Relaxed structures: BaSnO3

The amount of Sc in BaSnO3 was varied, by putting it in place of one Ba atom in cells of 35 and 20 atoms. In each cell the atoms and the lattice relaxed.

Sc substituting for Ba in BaSnO3 (Pm-3m), 14.3% Sc, relaxed in r2SCAN (doubtful: the result may have an error that comes from the set-up or the analysis):
35
Lattice="-4.1348 4.1702 4.1855 -0.0044 -8.2745 4.115 8.2782 4.1539 0.0246" pbc="T T T"
Sn 2.001 -2.031 2.035
O 6.256 0.008 2.014
O 4.191 2.088 1.978
Sn -2 2.041 2.056
Sn 2.077 2.08 2.088
Sn 6.255 2.13 2.082
O 2.122 0.027 2.151
O 2.126 4.172 2.185
O -0.016 -2.089 2.313
O 0.007 2.197 2.259
O 6.152 4.195 2.275
Ba 4.153 0.031 4.012
O 2.099 -6.108 4.147
Ba -0.002 -4.152 4.131
Ba 4.141 -4.114 4.133
Ba 0.021 -0.006 4.132
O 2.106 -2.075 4.156
O 6.126 -2 4.158
O 6.115 2.032 4.216
O 2.195 2.058 4.191
O -2.419 2.338 4.152
Ba -0.057 4.168 4.22
Ba 4.134 4.19 4.172
O 2.406 6.486 4.187
O -0.021 2.041 6.139
Sn 2.036 -2.074 6.214
O 4.145 -1.875 6.202
O -2.155 0.037 6.169
O -2.259 -4.132 6.343
Sn -2.097 -2.029 6.257
O -0.011 -2.046 6.279
O 2.251 0.007 6.344
Sn 2.071 2.103 6.254
O 4.126 1.803 6.534
Sc 4.163 -0.252 7.438

Sc substituting for Ba in BaSnO3 (Pm-3m), 14.3% Sc, relaxed in PBEsol (doubtful: the result may have an error that comes from the set-up or the analysis):
35
Lattice="-4.1242 4.168 4.1762 -0.0018 -8.2576 4.0959 8.2589 4.1464 0.0317" pbc="T T T"
O 4.192 2.092 1.932
Sn 1.993 -2.029 2.021
O 6.248 0.012 1.988
Sn -1.994 2.042 2.05
Sn 2.078 2.081 2.087
Sn 6.247 2.132 2.078
O 2.135 0.029 2.156
O 2.122 4.17 2.219
O 0.01 2.198 2.297
O 6.139 4.193 2.317
O -0.015 -2.089 2.369
Ba 4.149 0.028 4.002
O 2.106 -6.044 4.131
Ba -0.002 -4.145 4.113
Ba 4.127 -4.098 4.111
O 2.12 -2.098 4.134
O 6.093 -1.98 4.141
Ba 0.037 -0.011 4.124
O -2.476 2.368 4.141
O 6.066 2.01 4.204
O 2.237 2.05 4.178
Ba -0.073 4.166 4.213
Ba 4.126 4.188 4.154
O 2.473 6.53 4.183
O -2.16 0.041 6.117
O -0.022 2.039 6.086
Sn 2.031 -2.067 6.191
Sn -2.101 -2.025 6.234
O 4.138 -1.868 6.155
Sn 2.071 2.104 6.232
O -2.243 -4.122 6.328
O -0.013 -2.038 6.262
O 2.234 0.008 6.309
O 4.115 1.773 6.564
Sc 4.144 -0.279 7.427

Sc substituting for Ba in BaSnO3 (Pm-3m), 14.3% Sc, relaxed in HSE06 (doubtful: the result may have an error that comes from the set-up or the analysis):
35
Lattice="-4.1272 4.1653 4.1805 -0.0023 -8.2554 4.103 8.2618 4.144 0.0283" pbc="T T T"
Sn 1.993 -2.026 2.029
O 6.249 0.011 2.006
O 4.191 2.086 1.967
O 2.123 0.03 2.147
Sn -1.995 2.039 2.053
Sn 2.075 2.079 2.087
Sn 6.247 2.129 2.081
O 2.121 4.168 2.197
O -0.017 -2.078 2.326
O 0.005 2.194 2.267
O 6.145 4.189 2.285
Ba 4.147 0.031 3.997
O 2.103 -6.072 4.14
Ba -0.001 -4.14 4.116
Ba 4.131 -4.102 4.121
O 2.102 -2.077 4.148
Ba 0.026 -0.006 4.125
O -2.435 2.341 4.147
O 6.113 -1.988 4.153
O 6.096 2.023 4.215
O 2.204 2.054 4.184
Ba -0.063 4.16 4.218
Ba 4.128 4.183 4.162
O 2.421 6.487 4.186
O -2.159 0.039 6.149
O -0.024 2.041 6.122
Sn 2.03 -2.068 6.2
Sn -2.096 -2.023 6.248
O 4.139 -1.873 6.179
Sn 2.071 2.102 6.244
O -2.25 -4.12 6.337
O -0.012 -2.037 6.272
O 2.242 0.006 6.327
O 4.121 1.793 6.539
Sc 4.152 -0.27 7.414

Sc substituting for Ba in BaSnO3 (Pm-3m), 25% Sc, relaxed in r2SCAN (doubtful: the result may have an error that comes from the set-up or the analysis):
{"group": "I4mm", "cell": {"a": 8.21, "c": 8.304}, "sites": [["Ba", "2a", 0, 0, 0.4875], ["Ba", "4b", 0, 0.5, 0.0088], ["O", "8c", 0.1964, 0.1964, 0.9972], ["O", "8d", 0, 0.2301, 0.7263], ["O", "8d", 0, 0.2649, 0.2921], ["Sc", "2a", 0, 0, 0.903], ["Sn", "8c", 0.2451, 0.2451, 0.2441]]}

Sc substituting for Ba in BaSnO3 (Pm-3m), 25% Sc, relaxed in PBEsol (doubtful: the result may have an error that comes from the set-up or the analysis):
{"group": "I4mm", "cell": {"a": 8.199, "c": 8.254}, "sites": [["Ba", "2a", 0, 0, 0.4874], ["Ba", "4b", 0, 0.5, 0.0105], ["O", "8c", 0.1924, 0.1924, 0.9963], ["O", "8d", 0, 0.2297, 0.7228], ["O", "8d", 0, 0.2664, 0.2959], ["Sc", "2a", 0, 0, 0.9038], ["Sn", "8c", 0.245, 0.245, 0.2436]]}
